Relaxed structures: GaAlP2

In GaAlP2, one P atom in 14 (next to 3 Al and 1 P) was replaced by N, S or As. All runs used one cell of 28 atoms, in which the atoms and the lattice relaxed.

N substituting for P (next to 3 Al and 1 P) in GaAlP2 (R3m), 1 in 14, relaxed in r2SCAN:
{"group": "R3", "cell": {"a": 10.035, "c": 19.063}, "sites": [["Al", "3a", 0, 0, 0.2793], ["Al", "9b", 0.0527, 0.816, 0.9454], ["Al", "9b", 0.1708, 0.4652, 0.2846], ["Ga", "3a", 0, 0, 0.1502], ["Ga", "9b", 0.0454, 0.8159, 0.8134], ["Ga", "9b", 0.1468, 0.4352, 0.1524], ["N", "3a", 0, 0, 0.6559], ["P", "3a", 0, 0, 0.7536], ["P", "9b", 0.0464, 0.8075, 0.4371], ["P", "9b", 0.0551, 0.8081, 0.3216], ["P", "9b", 0.1403, 0.4273, 0.7741], ["P", "9b", 0.1404, 0.4184, 0.6584]]}

N substituting for P (next to 3 Al and 1 P) in GaAlP2 (R3m), 1 in 14, relaxed in PBE:
{"group": "R3", "cell": {"a": 10.115, "c": 19.205}, "sites": [["Al", "3a", 0, 0, 0.2795], ["Al", "9b", 0.0526, 0.816, 0.9457], ["Al", "9b", 0.171, 0.4654, 0.2846], ["Ga", "3a", 0, 0, 0.1503], ["Ga", "9b", 0.0453, 0.816, 0.8136], ["Ga", "9b", 0.1469, 0.4354, 0.1524], ["N", "3a", 0, 0, 0.6561], ["P", "3a", 0, 0, 0.7536], ["P", "9b", 0.0465, 0.8073, 0.4369], ["P", "9b", 0.0552, 0.8081, 0.3215], ["P", "9b", 0.1403, 0.4182, 0.6583], ["P", "9b", 0.1403, 0.4272, 0.7739]]}

S substituting for P (next to 3 Al and 1 P) in GaAlP2 (R3m), 1 in 14, spin-polarized, relaxed in r2SCAN:
{"group": "R3", "cell": {"a": 10.152, "c": 19.579}, "sites": [["Al", "3a", 0, 0, 0.279], ["Al", "9b", 0.0517, 0.8088, 0.947], ["Al", "9b", 0.1425, 0.428, 0.2756], ["Ga", "3a", 0, 0, 0.1488], ["Ga", "9b", 0.049, 0.8054, 0.819], ["Ga", "9b", 0.1411, 0.4254, 0.148], ["P", "3a", 0, 0, 0.7901], ["P", "9b", 0.0488, 0.8104, 0.4384], ["P", "9b", 0.0512, 0.8111, 0.3251], ["P", "9b", 0.1442, 0.4283, 0.7697], ["P", "9b", 0.1442, 0.4256, 0.6563], ["S", "3a", 0, 0, 0.6445]]}

S substituting for P (next to 3 Al and 1 P) in GaAlP2 (R3m), 1 in 14, spin-polarized, relaxed in PBE:
{"group": "R3", "cell": {"a": 10.233, "c": 19.713}, "sites": [["Al", "3a", 0, 0, 0.7208], ["Al", "9b", 0.0479, 0.2389, 0.391], ["Al", "9b", 0.1425, 0.7182, 0.7194], ["Ga", "3a", 0, 0, 0.8509], ["Ga", "9b", 0.0489, 0.2408, 0.5187], ["Ga", "9b", 0.1394, 0.7154, 0.8475], ["P", "3a", 0, 0, 0.2116], ["P", "9b", 0.0492, 0.2384, 0.8969], ["P", "9b", 0.0518, 0.241, 0.0103], ["P", "9b", 0.1435, 0.7155, 0.2284], ["P", "9b", 0.1442, 0.7176, 0.3418], ["S", "3a", 0, 0, 0.3545]]}

As substituting for P (next to 3 Al and 1 P) in GaAlP2 (R3m), 1 in 14, relaxed in r2SCAN:
{"group": "R3", "cell": {"a": 10.221, "c": 19.406}, "sites": [["Al", "3a", 0, 0, 0.7204], ["Al", "9b", 0.0496, 0.2459, 0.3882], ["Al", "9b", 0.1415, 0.7133, 0.7204], ["As", "3a", 0, 0, 0.3451], ["Ga", "3a", 0, 0, 0.8505], ["Ga", "9b", 0.0482, 0.2396, 0.5175], ["Ga", "9b", 0.1421, 0.7146, 0.8499], ["P", "3a", 0, 0, 0.2254], ["P", "9b", 0.0461, 0.2362, 0.0101], ["P", "9b", 0.048, 0.2379, 0.8958], ["P", "9b", 0.1431, 0.7128, 0.3426], ["P", "9b", 0.1432, 0.7145, 0.2283]]}

As substituting for P (next to 3 Al and 1 P) in GaAlP2 (R3m), 1 in 14, relaxed in PBE:
{"group": "R3", "cell": {"a": 10.307, "c": 19.546}, "sites": [["Al", "3a", 0, 0, 0.2799], ["Al", "9b", 0.0465, 0.808, 0.9465], ["Al", "9b", 0.1364, 0.42, 0.2786], ["As", "3a", 0, 0, 0.6547], ["Ga", "3a", 0, 0, 0.1496], ["Ga", "9b", 0.048, 0.8088, 0.8168], ["Ga", "9b", 0.1419, 0.4269, 0.1492], ["P", "3a", 0, 0, 0.7747], ["P", "9b", 0.046, 0.8097, 0.324], ["P", "9b", 0.0479, 0.8099, 0.4383], ["P", "9b", 0.1433, 0.4307, 0.6564], ["P", "9b", 0.1435, 0.4288, 0.7706]]}
